Relaxed structures: LaScNi2Si2

The outermost plane of La on both faces of a (11-20) film of LaScNi2Si2 was replaced by Y, Ce or Lu. The film has 24 atoms in its cell. They relaxed, at the in-plane lattice that an earlier step gave it.

A (11-20) film of LaScNi2Si2, about 8 Å thick (on the ordered crystal's own axes), relaxed in PBEsol:
24
Lattice="6.9946 0 0 0 7.1246 0 0 0 19.1723" pbc="T T F"
Sc 3.497 3.562 6.43
Si 2.085 1.218 6.51
Si 4.91 5.906 6.51
Ni 4.369 1.026 6.647
La 0 3.562 6.59
Ni 2.626 6.099 6.647
Si 4.943 2.356 8.477
Si 2.052 4.768 8.477
La 0 0 8.612
Ni 2.211 2.39 8.563
Ni 4.783 4.735 8.563
Sc 3.497 0 8.703
Sc 3.497 3.562 10.47
Ni 4.783 1.172 10.61
La 0 3.562 10.56
Ni 2.211 5.952 10.61
Si 2.052 1.206 10.695
Si 4.943 5.919 10.695
Ni 2.626 2.537 12.526
Ni 4.369 4.588 12.526
La 0 0 12.583
Sc 3.497 0 12.742
Si 4.91 2.344 12.662
Si 2.085 4.781 12.662

A (11-20) film of LaScNi2Si2, about 8 Å thick (on the ordered crystal's own axes), relaxed in r2SCAN:
24
Lattice="6.9946 0 0 0 7.1246 0 0 0 19.1723" pbc="T T F"
Sc 3.497 3.562 6.39
Si 2.094 1.219 6.465
La 0 3.562 6.521
Si 4.901 5.905 6.465
Ni 4.37 1.027 6.626
Ni 2.624 6.097 6.626
Ni 2.234 2.38 8.545
Si 4.935 2.367 8.457
Ni 4.76 4.744 8.545
Si 2.059 4.758 8.457
La 0 0 8.605
Sc 3.497 0 8.692
Sc 3.497 3.562 10.48
Ni 4.76 1.182 10.627
La 0 3.562 10.567
Ni 2.234 5.942 10.627
Si 2.059 1.196 10.715
Si 4.935 5.929 10.715
Ni 2.624 2.535 12.546
Ni 4.37 4.59 12.546
La 0 0 12.652
Si 4.901 2.343 12.707
Si 2.094 4.782 12.707
Sc 3.497 0 12.782

A (11-20) film of LaScNi2Si2, about 8 Å thick (on the ordered crystal's own axes), with Y for the outermost La, relaxed in PBEsol:
24
Lattice="6.9946 0 0 0 7.1246 0 0 0 19.3122" pbc="T T F"
Sc 3.497 3.562 6.469
Si 2.049 1.243 6.593
Si 4.945 5.882 6.593
Ni 4.346 1.014 6.71
Ni 2.648 6.11 6.71
Y 0 3.562 6.901
Si 4.939 2.349 8.541
Si 2.056 4.775 8.541
Ni 2.211 2.402 8.637
Ni 4.784 4.722 8.637
La 0 0 8.663
Sc 3.497 0 8.765
Sc 3.497 3.562 10.548
La 0 3.562 10.649
Ni 4.784 1.16 10.675
Ni 2.211 5.965 10.675
Si 2.056 1.213 10.771
Si 4.939 5.912 10.771
Y 0 0 12.411
Ni 2.648 2.548 12.602
Ni 4.346 4.577 12.602
Si 4.945 2.32 12.719
Si 2.049 4.805 12.719
Sc 3.497 0 12.843

A (11-20) film of LaScNi2Si2, about 8 Å thick (on the ordered crystal's own axes), with Y for the outermost La, relaxed in r2SCAN:
24
Lattice="6.9946 0 0 0 7.1246 0 0 0 19.3122" pbc="T T F"
Sc 3.497 3.562 6.417
Si 2.052 1.248 6.547
Si 4.942 5.876 6.547
Ni 4.345 1.015 6.687
Ni 2.65 6.109 6.687
Y 0 3.562 6.844
Si 4.928 2.361 8.519
Si 2.067 4.763 8.519
Ni 2.234 2.392 8.618
Ni 4.76 4.733 8.618
La 0 0 8.658
Sc 3.497 0 8.751
Sc 3.497 3.562 10.561
Ni 4.76 1.17 10.694
La 0 3.562 10.654
Ni 2.234 5.954 10.694
Si 2.067 1.201 10.794
Si 4.928 5.923 10.794
Y 0 0 12.468
Ni 2.65 2.547 12.625
Ni 4.345 4.578 12.625
Si 4.942 2.314 12.766
Si 2.052 4.81 12.766
Sc 3.497 0 12.895

A (11-20) film of LaScNi2Si2, about 8 Å thick (on the ordered crystal's own axes), with Ce for the outermost La, spin-polarized, relaxed in PBEsol:
24
Lattice="6.9946 0 0 0 7.1246 0 0 0 19.3122" pbc="T T F"
Sc 3.497 3.562 6.516
Si 2.069 1.238 6.582
Si 4.926 5.887 6.582
Ni 4.364 1.014 6.722
Ni 2.63 6.111 6.722
Ce 0 3.562 6.809
La 0 0 8.644
Si 4.961 2.34 8.554
Ni 2.169 2.408 8.631
Ni 4.826 4.717 8.631
Si 2.034 4.784 8.554
Sc 3.497 0 8.779
Sc 3.497 3.562 10.533
Ni 4.826 1.155 10.681
La 0 3.562 10.668
Ni 2.169 5.97 10.681
Si 2.034 1.222 10.758
Si 4.961 5.903 10.758
Ce 0 0 12.503
Ni 2.63 2.549 12.59
Ni 4.364 4.576 12.59
Si 4.926 2.324 12.73
Si 2.069 4.8 12.73
Sc 3.497 0 12.796

A (11-20) film of LaScNi2Si2, about 8 Å thick (on the ordered crystal's own axes), with Lu for the outermost La, relaxed in PBEsol:
24
Lattice="6.9946 0 0 0 7.1246 0 0 0 19.3122" pbc="T T F"
Sc 3.497 3.562 6.492
Si 2.047 1.248 6.604
Si 4.947 5.877 6.604
Ni 4.346 1.008 6.712
Ni 2.649 6.117 6.712
Lu 0 3.562 7.011
Si 4.953 2.337 8.545
Si 2.042 4.787 8.545
La 0 0 8.642
Ni 2.178 2.415 8.638
Ni 4.817 4.709 8.638
Sc 3.497 0 8.774
Sc 3.497 3.562 10.538
Ni 4.817 1.147 10.674
La 0 3.562 10.671
Ni 2.178 5.978 10.674
Si 2.042 1.225 10.767
Si 4.953 5.9 10.767
Lu 0 0 12.301
Ni 2.649 2.555 12.601
Ni 4.346 4.57 12.601
Si 4.947 2.314 12.708
Si 2.047 4.81 12.708
Sc 3.497 0 12.82

A (11-20) film of LaScNi2Si2, about 8 Å thick (on the ordered crystal's own axes), with Lu for the outermost La, relaxed in r2SCAN:
24
Lattice="6.9946 0 0 0 7.1246 0 0 0 19.3122" pbc="T T F"
Sc 3.497 3.562 6.424
Si 2.043 1.258 6.554
Si 4.952 5.866 6.554
Ni 4.341 1.009 6.686
Ni 2.654 6.115 6.686
Lu 0 3.562 6.957
Si 4.938 2.352 8.52
Si 2.057 4.772 8.52
La 0 0 8.64
Ni 2.214 2.403 8.62
Ni 4.781 4.721 8.62
Sc 3.497 0 8.753
Sc 3.497 3.562 10.56
Ni 4.781 1.159 10.692
La 0 3.562 10.673
Ni 2.214 5.966 10.692
Si 2.057 1.21 10.792
Si 4.938 5.915 10.792
Lu 0 0 12.355
Ni 2.654 2.553 12.626
Ni 4.341 4.572 12.626
Si 4.952 2.304 12.758
Si 2.043 4.821 12.758
Sc 3.497 0 12.889
